Crystal record: UPt4Cu (F-43m)

UPt4Cu was derived from UPt4Au (I-4m2) by replacing Au by Cu.

We optimised the atoms and lattice with plane-wave PBEsol in VASP, keeping the symmetry. We then ran the hybrid HSE06 (our DFT code) and PBEsol+SOC (VASP) on the result.

Computing times, on virtual CPUs of a shared AMD EPYC server
Method | k-points | One run
PBEsol (VASP) | 9×9×9 | not given
PBEsol+SOC (VASP) | 9×9×9 | not given
r2SCAN (VASP) | 9×9×9 | not given
MS1 (VASP) | 9×9×9 | not given
HSE06 (our DFT code) | 7×7×7 | 1.7 min on 6 CPUs
One run is the wall time to compute the 6-atom cell from scratch, at fixed geometry with those k-points, plus any analysis of its bands, orbitals and charges, which differs between methods.

A machine-learned potential finds that this structure, once disturbed, distorts and gains at least 7 meV per atom. Spin-orbit coupling is strong in a 5f shell, and a method leaves it out unless its name or settings say otherwise. Spin-orbit coupling splits 5f bands by about 1 eV, so the gaps, masses and densities of states of a method without it are rough. PBEsol: Without a Hubbard U, the 5f levels lie too near the Fermi level, and PBEsol's volumes for magnetic 5f compounds are typically 4 to 5% below the measured ones. HSE06: A partly filled 5f shell can settle in one of several states, which need not be the lowest, nor the same in every cell. PBEsol+SOC: Without a Hubbard U, the 5f levels lie too near the Fermi level. HSE06 tends to make a metal's bands too wide and its moments too large, so a GGA is often nearer to measurement. The density of states is a broadened average over interpolated bands, and can be 20% or more from the value at the Fermi level itself.

The crystal is cubic (F-43m). Its primitive cell in extended XYZ format, in Å:
6
Lattice="-2.6074 2.6074 3.6874 2.6074 -2.6074 3.6874 2.6074 2.6074 -3.6874" pbc="T T T"
Pt 1.297 0 4.605
Pt 1.31 2.607 0.917
Pt 2.607 1.31 -0.917
Pt 0 1.297 2.77
Cu 2.607 0 1.844
U 0 0 0

Property | Method and value
Formation energy (eV/atom) | PBEsol gives −0.420
Volume per atom (Å³) | PBEsol gives 16.71
Density of states at E_F (states/eV per atom) | PBEsol gives 1.09, HSE06 gives 0.53, PBEsol+SOC gives 1.33

It has no band gap in PBEsol, and the states at the Fermi level are mainly U f. It has none in HSE06 either. rVV10 in our DFT code disagrees on the volume per atom, giving 17.94 Å³.

At 0 K, PBEsol in our DFT code finds a vibration that is very soft or unstable.